Relaxed structures: Ga4Al3InAs6Sb2

In Ga4Al3InAs6Sb2, every Sb atom was replaced by P or Bi. Each began in the structure of Ga4Al3InAs6Sb2, and the atoms and the lattice relaxed within its symmetry.

Ga4Al3InAs6P2 (Cm), relaxed in PBEsol (VASP):
{"group": "Cm", "cell": {"a": 13.887, "b": 8.006, "c": 8.015, "beta": 125.2}, "sites": [["Al", "2a", 0.4967, 0.5, 0.7519], ["Al", "2a", 0.4978, 0.5, 0.2428], ["Al", "2a", 0.4981, 0, 0.2535], ["As", "2a", 0.3709, 0, 0.8812], ["As", "2a", 0.3754, 0.5, 0.3753], ["As", "4b", 0.1252, 0.2499, 0.3752], ["As", "4b", 0.13, 0.2394, 0.8799], ["Ga", "4b", 0.2522, 0.2461, 0.252], ["Ga", "4b", 0.2522, 0.254, 0.7518], ["In", "2a", 0.4981, 0, 0.7431], ["P", "2a", 0.3695, 0, 0.3595], ["P", "2a", 0.3743, 0.5, 0.8748]]}

Ga4Al3InAs6P2 (Cm), relaxed in r2SCAN (VASP):
{"group": "Cm", "cell": {"a": 13.895, "b": 8.017, "c": 8.022, "beta": 125.2}, "sites": [["Al", "2a", 0.4971, 0.5, 0.7519], ["Al", "2a", 0.4979, 0.5, 0.2433], ["Al", "2a", 0.498, 0, 0.2529], ["As", "2a", 0.3708, 0, 0.8814], ["As", "2a", 0.3757, 0.5, 0.3757], ["As", "4b", 0.1247, 0.25, 0.3747], ["As", "4b", 0.1298, 0.2392, 0.8798], ["Ga", "4b", 0.2521, 0.246, 0.252], ["Ga", "4b", 0.2521, 0.2539, 0.7518], ["In", "2a", 0.4981, 0, 0.7435], ["P", "2a", 0.3699, 0, 0.3594], ["P", "2a", 0.375, 0.5, 0.8753]]}

Ga4Al3InAs6Bi2 (Cm), relaxed in PBEsol (VASP):
{"group": "Cm", "cell": {"a": 14.402, "b": 8.326, "c": 8.323, "beta": 125.1}, "sites": [["Al", "2a", 0.0055, 0, 0.7422], ["Al", "2a", 0.0059, 0, 0.2708], ["Al", "2a", 0.0075, 0.5, 0.7721], ["As", "2a", 0.3677, 0, 0.857], ["As", "2a", 0.3732, 0.5, 0.374], ["As", "4b", 0.1247, 0.2495, 0.8749], ["As", "4b", 0.1293, 0.2404, 0.3794], ["Bi", "2a", 0.3731, 0, 0.3831], ["Bi", "2a", 0.3767, 0.5, 0.8782], ["Ga", "4b", 0.244, 0.2411, 0.7435], ["Ga", "4b", 0.2447, 0.2594, 0.2436], ["In", "2a", 0.0052, 0.5, 0.2399]]}

Ga4Al3InAs6Bi2 (Cm), relaxed in r2SCAN (VASP):
{"group": "Cm", "cell": {"a": 14.424, "b": 8.335, "c": 8.336, "beta": 125.15}, "sites": [["Al", "2a", 0.0054, 0, 0.7429], ["Al", "2a", 0.0059, 0, 0.2703], ["Al", "2a", 0.0068, 0.5, 0.7708], ["As", "2a", 0.3682, 0, 0.8572], ["As", "2a", 0.3739, 0.5, 0.3748], ["As", "4b", 0.1241, 0.2497, 0.8746], ["As", "4b", 0.1292, 0.2398, 0.3793], ["Bi", "2a", 0.3733, 0, 0.3825], ["Bi", "2a", 0.3765, 0.5, 0.878], ["Ga", "4b", 0.2441, 0.2408, 0.7436], ["Ga", "4b", 0.2449, 0.2591, 0.2441], ["In", "2a", 0.0056, 0.5, 0.2405]]}
